Triclinic Rb2LuGaBr5Cl from first principles

Rb2LuGaBr5Cl was derived from Rb2ScGaBr6 (R-3) by replacing Sc by Lu, then replacing 16.7% of the Br by Cl in an ordered pattern.

We optimised the atoms and lattice with plane-wave PBEsol in our DFT code. For comparison we relaxed it with the hybrid HSE06 (our DFT code) and the machine-learned potential PET-OMAD-S.

Computing times, on virtual CPUs of a shared AMD EPYC server
Method | k-points | One run
PBEsol (our DFT code) | 4×4×4 | 1.7 min on 1 CPU
r2SCAN (our DFT code) | 4×4×4 | 81 s on 1 CPU
TM (VASP) | 4×4×4 | not given
HSE06 (our DFT code) | 2×2×2 | 80 s on 1 CPU
PET-OMAD-S | n/a | under 1 s on 1 CPU
One run is the wall time to compute the 10-atom cell from scratch, at fixed geometry with those k-points, plus any analysis of its bands, orbitals and charges, which differs between methods. Semilocal runs correct the energies, forces and stresses of HSE06 (our DFT code) for a coarse k-mesh, and a single run's time leaves them out.

A machine-learned potential finds that this structure, once disturbed, distorts and gains at least 5 meV per atom. The formation energy's elemental references include the Br2 molecule. The HSE06 k-mesh is coarse, which can put its gap about 0.05 eV off.

The crystal is triclinic (P1). Its primitive cell in extended XYZ format, in Å:
10
Lattice="4.1243 2.4558 6.3702 -3.8524 2.4017 6.2159 0.0891 -4.413 6.1283" pbc="T T T"
Lu 4.102 2.422 6.412
Ga 0.232 0.228 9.32
Cl 2.807 1.116 8.163
Br -2.313 -0.645 10.559
Br -1.579 1.98 7.684
Br 1.943 -1.555 11.056
Br -0.38 -2.103 7.493
Br 0.682 2.51 11.239
Rb -0.016 0.033 4.536
Rb 0.272 0.471 14.123

Band gap (eV): PBEsol gives 3.18, HSE06 gives 4.45
Formation energy (eV/atom): PBEsol gives −1.718, HSE06 gives −1.808, PET-OMAD-S gives −1.618
Volume per atom (Å³): PBEsol gives 34.01, HSE06 gives 36.47, PET-OMAD-S gives 33.35
Mean electronic permittivity: PBEsol gives 3.62

In PBEsol the valence edge is mainly Br p and Ga s; the conduction edge is mainly Ga p and Lu d.

At 0 K, PBEsol finds it unstable against strain, though HSE06 finds no imaginary vibration at the zone centre.